Relaxed structures: Pb6S2SeTe3

One point defect at a time was put into Pb6S2SeTe3: S vacancy (site 2 of 2); Te interstitial. The perfect cell has 36 atoms. Its lattice was held, and the atoms relaxed.

Pb6S2SeTe3 (C2), relaxed in HSE06:
{"group": "C2", "cell": {"a": 7.701, "b": 13.39, "c": 7.706, "beta": 109.76}, "sites": [["Pb", "4c", 0.2309, 0.082, 0.7323], ["Pb", "4c", 0.2441, 0.2659, 0.2652], ["Pb", "4c", 0.2446, 0.4116, 0.7477], ["S", "2b", 0, 0.2433, 0.5], ["S", "2b", 0, 0.912, 0.5], ["Se", "2a", 0, 0.4193, 0], ["Te", "2a", 0, 0.0796, 0], ["Te", "2a", 0, 0.7411, 0], ["Te", "2b", 0, 0.5856, 0.5]]}

Pb6S2SeTe3 (C2), relaxed in PBEsol:
{"group": "C2", "cell": {"a": 7.612, "b": 13.168, "c": 7.616, "beta": 109.74}, "sites": [["Pb", "4c", 0.2316, 0.0782, 0.733], ["Pb", "4c", 0.2403, 0.264, 0.2608], ["Pb", "4c", 0.2439, 0.4088, 0.7409], ["S", "2b", 0, 0.2467, 0.5], ["S", "2b", 0, 0.9144, 0.5], ["Se", "2a", 0, 0.4236, 0], ["Te", "2a", 0, 0.0823, 0], ["Te", "2a", 0, 0.7421, 0], ["Te", "2b", 0, 0.5889, 0.5]]}

A neutral S vacancy (site 2 of 2) in Pb6S2SeTe3 (C2), 36-atom cell, relaxed in HSE06:
35
Lattice="-1.2642 -6.6951 -7.2488 -1.2642 6.6951 -7.2488 10.288 0 -7.2797" pbc="T T T"
S 6.599 -1.18 -18.214
Pb 7.64 1.13 -16.488
Pb 7.858 -3.146 -16.432
Pb 3.708 -1.158 -16.248
Se 1.353 -1.082 -14.571
Te 5.173 -3.458 -14.518
Se 8.993 -1.082 -14.466
Te 5.173 1.084 -14.518
Pb 6.638 -1.158 -12.789
Pb 6.544 -5.565 -12.566
Pb 2.488 -3.146 -12.604
Pb -1.35 -1.193 -12.569
Pb 2.707 1.13 -12.548
Pb 6.337 3.532 -12.548
Te 3.856 -5.534 -10.9
S 0.029 -3.511 -10.878
S 7.677 -3.475 -10.872
Te 0.029 1.191 -10.878
Te 7.754 1.161 -10.887
S 3.934 3.22 -10.916
S 3.747 -1.18 -10.822
Pb 1.144 -5.691 -9.269
Pb 5.274 -3.163 -9.239
Pb 1.408 -1.193 -9.187
Pb 5.067 1.13 -9.222
Pb 1.306 3.619 -9.189
Pb 8.921 -1.174 -8.993
Se 6.437 -1.091 -7.269
Te 2.566 1.08 -7.283
Te -1.192 3.222 -7.264
Te -1.243 -5.615 -7.225
Te 2.514 -3.473 -7.244
Pb 3.954 -1.174 -5.546
Pb 0.017 -3.077 -5.319
Pb 0.178 1.004 -5.239

A neutral S vacancy (site 2 of 2) in Pb6S2SeTe3 (C2), 36-atom cell, relaxed in PBEsol:
35
Lattice="-1.2508 -6.5842 -7.1648 -1.2508 6.5842 -7.1648 10.1665 0 -7.1931" pbc="T T T"
S 6.45 -1.116 -17.966
Pb 7.562 1.043 -16.263
Pb 7.768 -3.112 -16.212
Pb 3.749 -1.185 -16.149
Se 1.313 -0.995 -14.375
Te 5.11 -3.392 -14.348
Se 8.907 -0.995 -14.321
Te 5.11 1.108 -14.348
Pb 2.452 -3.112 -12.485
Pb 6.471 -1.185 -12.548
Pb 6.488 -5.523 -12.41
Pb -1.269 -1.211 -12.418
Pb 2.657 1.043 -12.434
Pb 6.284 3.465 -12.44
Te 3.812 -5.413 -10.781
S 0.027 -3.379 -10.752
S 7.627 -3.335 -10.759
Te 0.027 1.209 -10.752
Te 7.659 1.171 -10.751
S 3.844 3.249 -10.773
S 3.77 -1.116 -10.731
Pb 1.132 -5.665 -9.174
Pb 5.187 -3.12 -9.092
Pb 1.322 -1.211 -9.086
Pb 4.983 1.061 -9.122
Pb 1.353 3.533 -9.069
Pb 8.8 -1.214 -8.929
Te 2.491 -3.429 -7.199
Se 6.361 -1.005 -7.184
Te 2.514 1.118 -7.199
Te -1.21 -5.466 -7.14
Te -1.187 3.155 -7.14
Pb 3.921 -1.214 -5.439
Pb -0.049 -3.051 -5.27
Pb 0.172 0.92 -5.165

A neutral S vacancy (site 2 of 2) in Pb6S2SeTe3 (C2), 36-atom cell, relaxed in r2SCAN:
35
Lattice="-1.2662 -6.6715 -7.2566 -1.2662 6.6715 -7.2566 10.3026 0 -7.2871" pbc="T T T"
S 6.6 -1.16 -18.229
Pb 7.656 1.108 -16.495
Pb 7.873 -3.144 -16.436
Pb 3.72 -1.168 -16.286
Se 1.354 -1.059 -14.582
Te 5.18 -3.436 -14.534
Se 9.007 -1.059 -14.485
Te 5.18 1.094 -14.534
Pb 6.64 -1.168 -12.782
Pb 6.56 -5.56 -12.577
Pb 2.487 -3.144 -12.631
Pb -1.35 -1.206 -12.563
Pb 2.704 1.108 -12.572
Pb 6.338 3.515 -12.566
Te 3.861 -5.502 -10.912
S 0.029 -3.484 -10.89
S 7.697 -3.438 -10.885
Te 0.029 1.198 -10.89
Te 7.765 1.169 -10.898
S 3.929 3.234 -10.926
S 3.76 -1.16 -10.838
Pb 1.134 -5.713 -9.297
Pb 5.289 -3.156 -9.244
Pb 1.408 -1.206 -9.217
Pb 5.067 1.111 -9.234
Pb 1.304 3.609 -9.19
Pb 8.931 -1.184 -9.009
Te 2.521 -3.458 -7.265
Se 6.446 -1.065 -7.277
Te 2.559 1.096 -7.296
Te -1.197 3.213 -7.258
Te -1.235 -5.576 -7.227
Pb 3.962 -1.184 -5.545
Pb 0.02 -3.062 -5.333
Pb 0.19 0.959 -5.226

A neutral Te interstitial in Pb6S2SeTe3 (C2), 36-atom cell, relaxed in HSE06:
37
Lattice="-1.2642 -6.6951 -7.2488 -1.2642 6.6951 -7.2488 10.288 0 -7.2797" pbc="T T T"
S 6.508 -1.341 -18.133
Pb 7.604 1.056 -16.511
Pb 7.88 -3.232 -16.384
Pb 4.002 -1.247 -16.39
Se 8.953 -1.129 -14.543
Te 5.184 1.017 -14.542
Te 8.6 3.022 -14.498
Te 8.93 -5.715 -14.414
Te 5.145 -3.561 -14.428
Se 1.893 -0.899 -14.441
Pb 6.625 -1.191 -12.78
Pb 2.576 -3.16 -12.615
Pb 6.443 -5.63 -12.55
Pb 6.313 3.456 -12.472
Pb 2.832 1.035 -12.388
Pb -1.379 -0.778 -12.216
S 7.628 -3.495 -10.874
Te 7.727 1.047 -10.878
Te 3.801 -5.619 -10.814
S 3.767 -1.286 -10.801
S 4.174 2.965 -10.705
S -0.007 -3.594 -10.645
Te 0.222 1.487 -10.589
Pb 1.653 4.121 -10.095
Pb 5.267 -3.262 -9.203
Pb 8.969 -1.275 -9.174
Pb 1.154 -5.58 -9.093
Pb 1.44 -1.266 -9.099
Pb 5.176 0.954 -9.088
Te 2.535 -3.542 -7.189
Se 6.429 -1.199 -7.159
Te 2.62 0.882 -7.232
Te 0.918 4.205 -7.219
Pb 4.05 -1.135 -5.667
Pb -0.145 -3.145 -5.427
Pb 0.14 1.21 -5.288
S 0.761 -1.049 -3.748

A neutral Te interstitial in Pb6S2SeTe3 (C2), 36-atom cell, relaxed in PBEsol:
37
Lattice="-1.2508 -6.5842 -7.1648 -1.2508 6.5842 -7.1648 10.1665 0 -7.1931" pbc="T T T"
S 6.392 -1.324 -17.918
Pb 7.51 0.949 -16.337
Pb 3.956 -1.266 -16.228
Pb 7.774 -3.212 -16.12
Se 8.883 -1.066 -14.367
Te 5.108 0.994 -14.377
Te 5.081 -3.505 -14.283
Se 1.806 -0.823 -14.343
Te 8.421 2.944 -14.329
Te 8.883 -5.608 -14.225
Pb 2.467 -3.13 -12.471
Pb 6.484 -1.242 -12.548
Pb 6.397 -5.585 -12.403
Pb 6.179 3.366 -12.328
Pb 2.768 0.999 -12.24
Pb -1.302 -0.818 -11.959
S 7.58 -3.406 -10.77
Te 3.764 -5.477 -10.724
S 3.775 -1.249 -10.71
Te 7.656 1.045 -10.748
S 0.011 -3.433 -10.565
S 4.104 2.881 -10.562
Te 0.23 1.523 -10.416
Pb 1.719 4.141 -9.937
Pb 5.204 -3.218 -9.069
Pb 8.889 -1.256 -9.067
Pb 1.139 -5.525 -9.029
Pb 1.359 -1.262 -8.982
Pb 5.119 0.84 -8.996
Te 2.589 0.957 -7.186
Te 2.536 -3.482 -7.123
Se 6.393 -1.157 -7.081
Te 0.834 4.128 -7.118
Pb 3.964 -1.102 -5.612
Pb -0.124 -3.111 -5.332
Pb 0.115 1.2 -5.287
S 0.82 -0.969 -3.716

A neutral Te interstitial in Pb6S2SeTe3 (C2), 36-atom cell, relaxed in r2SCAN:
37
Lattice="-1.2662 -6.6715 -7.2566 -1.2662 6.6715 -7.2566 10.3026 0 -7.2871" pbc="T T T"
S 6.506 -1.335 -18.145
Pb 7.617 1.039 -16.525
Pb 7.891 -3.225 -16.393
Pb 4.007 -1.256 -16.415
Se 8.972 -1.115 -14.56
Te 5.193 1.017 -14.557
Se 1.902 -0.88 -14.458
Te 8.603 3.027 -14.513
Te 8.945 -5.691 -14.42
Te 5.156 -3.545 -14.443
Pb 6.628 -1.202 -12.774
Pb 6.455 -5.624 -12.559
Pb 2.573 -3.155 -12.633
Pb 6.31 3.44 -12.487
Pb 2.842 1.03 -12.402
Pb -1.377 -0.792 -12.215
S 7.643 -3.471 -10.889
Te 7.738 1.053 -10.889
Te 3.804 -5.593 -10.827
S 3.785 -1.272 -10.82
S -0.004 -3.567 -10.658
S 4.183 2.964 -10.701
Te 0.218 1.478 -10.611
Pb 1.655 4.107 -10.109
Pb 5.278 -3.254 -9.208
Pb 8.976 -1.269 -9.188
Pb 1.149 -5.578 -9.111
Pb 1.433 -1.267 -9.119
Pb 5.184 0.933 -9.097
Te 2.536 -3.527 -7.205
Se 6.442 -1.189 -7.164
Te 2.629 0.882 -7.238
Te 0.918 4.203 -7.233
Pb 4.054 -1.145 -5.665
Pb -0.142 -3.134 -5.436
Pb 0.135 1.207 -5.311
S 0.766 -1.032 -3.751
